Relaxed structures: Sc2NbVAl4Sb4

In Sc2NbVAl4Sb4, every Al atom was replaced by Mg or Ga. Each began in the structure of Sc2NbVAl4Sb4, and the atoms and the lattice relaxed within its symmetry.

Sc2NbVGa4Sb4 (C222), held on the lattice of Sc2NbVAl4Sb4, spin-polarized, relaxed in PBEsol (VASP):
{"group": "C222", "cell": {"a": 9.114, "b": 9.384, "c": 5.321}, "sites": [["Ga", "4e", 0.1811, 0, 0], ["Ga", "4f", 0.1793, 0.5, 0.5], ["Nb", "2b", 0, 0.5, 0], ["Sb", "8l", 0.0848, 0.2448, 0.7476], ["Sc", "4k", 0.25, 0.25, 0.2486], ["V", "2d", 0, 0, 0.5]]}
